Crystal record: AuLiCuPSe4 (I-4)

This crystal was modelled from AgCu2PSe4 (I-42m) by replacing Ag by Au, then replacing 50% of the Cu by Li in an ordered pattern.

Our DFT code relaxed the cell in r2SCAN, with our DFT code's soft PAW datasets, plane waves to 500 eV, Gaussian smearing of 0.02 eV. A copy was also relaxed with the hybrid HSE06 (VASP) and PBEsol (VASP).

Computing times, on virtual CPUs of a shared AMD EPYC server
Method | k-points | One run
r2SCAN (our DFT code) | 6×6×6 | 87 s on 1 CPU
r2SCAN (GPAW) | 6×6×6 | not given
PBEsol (VASP) | 6×6×6 | not given
r2SCAN+SOC (our DFT code) | 6×6×6 | 83 s on 2 CPUs
mTASK (VASP) | 6×6×6 | not given
HSE06 (VASP) | 3×3×3 | not given
HSEsol (VASP) | 3×3×3 | not given
One run is the wall time to compute the 8-atom cell from scratch, at fixed geometry with those k-points, plus any analysis of its bands, orbitals and charges, which differs between methods. Semilocal runs correct the energies, forces and stresses of HSE06 (VASP) and HSEsol (VASP) for a coarse k-mesh, and a single run's time leaves them out.

The formation energy's elemental references include orthorhombic P. The HSE06 k-mesh is coarse, which can put its gap about 0.1 eV off.

data_AuLiCuPSe4
_symmetry_space_group_name_H-M 'I-4'
_symmetry_Int_Tables_number 82
_cell_length_a 5.766
_cell_length_b 5.766
_cell_length_c 10.703
_cell_angle_alpha 90
_cell_angle_beta 90
_cell_angle_gamma 90
loop_
_atom_site_label
_atom_site_fract_x
_atom_site_fract_y
_atom_site_fract_z
P1 0 0 0.5
Li1 0.5 0 0.25
Cu1 0 0.5 0.25
Se1 0.2691 0.2862 0.1249
Au1 0 0 0

Li has 4 Se at 2.51 Å; Cu has 4 Se at 2.39 Å; P has 4 Se at 2.25 Å.

At 0 K, r2SCAN finds a vibration that is very soft or unstable.

Band gap (eV): r2SCAN gives 0.69, HSE06 gives 1.43, PBEsol gives 0.34
Formation energy (eV/atom): r2SCAN gives −0.351, HSE06 gives −0.384, PBEsol gives −0.269
Volume per atom (Å³): r2SCAN gives 22.24, HSE06 gives 22.31, PBEsol gives 21.78
Harmonic-mean electron mass (m_e): r2SCAN gives 0.138, HSE06 gives 0.169, PBEsol gives 0.089
Harmonic-mean hole mass (m_e): HSE06 gives 0.84, PBEsol gives 0.22

In r2SCAN the gap is nearly direct.